Relaxed structures: TiRh3

Biaxial strain was applied to TiRh3 in the (110) plane. Positive strain is tensile. The atoms and the rest of the lattice relaxed, so that the only stress is the imposed one.

TiRh3 (Pm-3m), +1.2% biaxial strain in the (110) plane, relaxed in r2SCAN (VASP):
{"group": "Cmmm", "cell": {"a": 5.37, "b": 5.475, "c": 3.871}, "sites": [["Rh", "2b", 0, 0.5, 0], ["Rh", "4f", 0.25, 0.25, 0.5], ["Ti", "2a", 0, 0, 0]]}

TiRh3 (Pm-3m), +1.2% biaxial strain in the (110) plane, relaxed in PBEsol (Quantum ESPRESSO):
{"group": "Cmmm", "cell": {"a": 5.338, "b": 5.44, "c": 3.847}, "sites": [["Rh", "2b", 0, 0.5, 0], ["Rh", "4f", 0.25, 0.25, 0.5], ["Ti", "2a", 0, 0, 0]]}

TiRh3 (Pm-3m), +2.4% biaxial strain in the (110) plane, relaxed in r2SCAN (VASP):
{"group": "Cmmm", "cell": {"a": 5.334, "b": 5.539, "c": 3.917}, "sites": [["Rh", "2b", 0, 0.5, 0], ["Rh", "4f", 0.25, 0.25, 0.5], ["Ti", "2a", 0, 0, 0]]}

TiRh3 (Pm-3m), +2.4% biaxial strain in the (110) plane, relaxed in PBEsol (Quantum ESPRESSO):
{"group": "Cmmm", "cell": {"a": 5.303, "b": 5.505, "c": 3.892}, "sites": [["Rh", "2b", 0, 0.5, 0], ["Rh", "4f", 0.25, 0.25, 0.5], ["Ti", "2a", 0, 0, 0]]}

TiRh3 (Pm-3m), +3.6% biaxial strain in the (110) plane, relaxed in r2SCAN (VASP):
{"group": "Cmmm", "cell": {"a": 5.301, "b": 5.604, "c": 3.963}, "sites": [["Rh", "2b", 0, 0.5, 0], ["Rh", "4f", 0.25, 0.25, 0.5], ["Ti", "2a", 0, 0, 0]]}

TiRh3 (Pm-3m), +3.6% biaxial strain in the (110) plane, relaxed in PBEsol (Quantum ESPRESSO):
{"group": "Cmmm", "cell": {"a": 5.271, "b": 5.569, "c": 3.938}, "sites": [["Rh", "2b", 0, 0.5, 0], ["Rh", "4f", 0.25, 0.25, 0.5], ["Ti", "2a", 0, 0, 0]]}

TiRh3 (Pm-3m), +3.6% biaxial strain in the (110) plane, other dimensions held, relaxed in r2SCAN (VASP):
{"group": "Cmmm", "cell": {"a": 5.41, "b": 5.604, "c": 3.963}, "sites": [["Rh", "2b", 0, 0.5, 0], ["Rh", "4f", 0.25, 0.25, 0.5], ["Ti", "2a", 0, 0, 0]]}

TiRh3 (Pm-3m), +3.6% biaxial strain in the (110) plane, other dimensions held, relaxed in PBEsol (Quantum ESPRESSO):
{"group": "Cmmm", "cell": {"a": 5.376, "b": 5.569, "c": 3.938}, "sites": [["Rh", "2b", 0, 0.5, 0], ["Rh", "4f", 0.25, 0.25, 0.5], ["Ti", "2a", 0, 0, 0]]}
